Relaxed structures: CoPd

The amount of Al in CoPd was varied, by putting it in place of one Co atom (next to 9 Co and 3 Pd) in cells of 32 and 8 atoms. In each cell the atoms and the lattice relaxed.

CoPd (P-6m2), spin-polarized, relaxed in PBEsol:
{"group": "P-6m2", "cell": {"a": 2.646, "c": 16.811}, "sites": [["Co", "1a", 0, 0, 0], ["Co", "1b", 0, 0, 0.5], ["Co", "2h", "1/3", "2/3", 0.3882], ["Pd", "2g", 0, 0, 0.2639], ["Pd", "2h", "1/3", "2/3", 0.1232]]}

CoPd (P-6m2), spin-polarized, relaxed in HISS (doubtful: the run may have ended in a false, metastable or unconverged electronic or spin state):
{"group": "P-6m2", "cell": {"a": 2.744, "c": 17.074}, "sites": [["Co", "1a", 0, 0, 0], ["Co", "1b", 0, 0, 0.5], ["Co", "2h", "1/3", "2/3", 0.3858], ["Pd", "2g", 0, 0, 0.2639], ["Pd", "2h", "1/3", "2/3", 0.1251]]}

Al substituting for Co (next to 9 Co and 3 Pd) in CoPd (P-6m2), 6.25% Al, spin-polarized, relaxed in PBEsol:
{"group": "P3m1", "cell": {"a": 5.303, "c": 16.817}, "sites": [["Al", "1a", 0, 0, 0.3821], ["Co", "1a", 0, 0, 0.6124], ["Co", "1b", "1/3", "2/3", 0.5016], ["Co", "1b", "1/3", "2/3", 0.9994], ["Co", "3d", 0.003, 0.5015, 0.3898], ["Co", "3d", 0.331, 0.1655, 0.5014], ["Co", "3d", 0.3327, 0.1663, 0.9997], ["Co", "3d", 0.5011, 0.0023, 0.6117], ["Pd", "1a", 0, 0, 0.1231], ["Pd", "1a", 0, 0, 0.8766], ["Pd", "1b", "1/3", "2/3", 0.2643], ["Pd", "1b", "1/3", "2/3", 0.7355], ["Pd", "3d", 0.0001, 0.5, 0.8767], ["Pd", "3d", 0.0005, 0.5003, 0.1226], ["Pd", "3d", 0.3333, 0.1667, 0.7363], ["Pd", "3d", 0.3355, 0.1677, 0.2634]]}

Al substituting for Co (next to 9 Co and 3 Pd) in CoPd (P-6m2), 6.25% Al, spin-polarized, relaxed in r2SCAN:
{"group": "P3m1", "cell": {"a": 5.369, "c": 16.975}, "sites": [["Al", "1a", 0, 0, 0.3785], ["Co", "1a", 0, 0, 0.614], ["Co", "1b", "1/3", "2/3", 0.5019], ["Co", "1b", "1/3", "2/3", 0.9997], ["Co", "3d", 0.0003, 0.5002, 0.3917], ["Co", "3d", 0.3148, 0.1574, 0.5015], ["Co", "3d", 0.3381, 0.169, 0.9996], ["Co", "3d", 0.5013, 0.0026, 0.6106], ["Pd", "1a", 0, 0, 0.1229], ["Pd", "1a", 0, 0, 0.8765], ["Pd", "1b", "1/3", "2/3", 0.2663], ["Pd", "1b", "1/3", "2/3", 0.7339], ["Pd", "3d", 0.0003, 0.5001, 0.8754], ["Pd", "3d", 0.0007, 0.5004, 0.1237], ["Pd", "3d", 0.3337, 0.1669, 0.7354], ["Pd", "3d", 0.3362, 0.1681, 0.2641]]}

Al substituting for Co (next to 9 Co and 3 Pd) in CoPd (P-6m2), 25% Al, spin-polarized, relaxed in PBEsol:
8
Lattice="2.7013 0 0 -1.3507 2.3394 0 0 0 16.5792" pbc="T T T"
Pd 0 1.56 2.036
Pd 0 0 4.397
Al 0 1.56 6.4
Co 0 0 8.318
Co 0 1.56 10.151
Pd 0 0 12.202
Pd 0 1.56 14.534
Co 0 0 16.57

Al substituting for Co (next to 9 Co and 3 Pd) in CoPd (P-6m2), 25% Al, spin-polarized, relaxed in r2SCAN:
8
Lattice="2.7204 0 0 -1.3602 2.356 0 0 0 16.8284" pbc="T T T"
Pd 0 1.571 2.078
Pd 0 0 4.472
Al 0 1.571 6.472
Co 0 0 8.46
Co 0 1.571 10.304
Pd 0 0 12.378
Pd 0 1.571 14.741
Co 0 0 16.823

Al substituting for Co (next to 9 Co and 3 Pd) in CoPd (P-6m2), 25% Al, spin-polarized, relaxed in HSE06 (doubtful: the run may have ended in a false, metastable or unconverged electronic or spin state):
8
Lattice="2.7695 0 0 -1.3847 2.3984 0 0 0 16.89" pbc="T T T"
Co 0 0 0.011
Pd 0 1.599 2.107
Pd 0 0 4.483
Al 0 1.599 6.41
Co 0 0 8.459
Co 0 1.599 10.386
Pd 0 0 12.454
Pd 0 1.599 14.805

Al substituting for Co (next to 9 Co and 3 Pd) in CoPd (P-6m2), 25% Al, spin-polarized, relaxed in HISS (doubtful: the run may have ended in a false, metastable or unconverged electronic or spin state):
8
Lattice="2.7778 0 0 -1.3889 2.4056 0 0 0 16.9201" pbc="T T T"
Co 0 0 0.041
Pd 0 1.604 2.144
Pd 0 0 4.496
Al 0 1.604 6.398
Co 0 0 8.446
Co 0 1.604 10.409
Pd 0 0 12.465
Pd 0 1.604 14.822
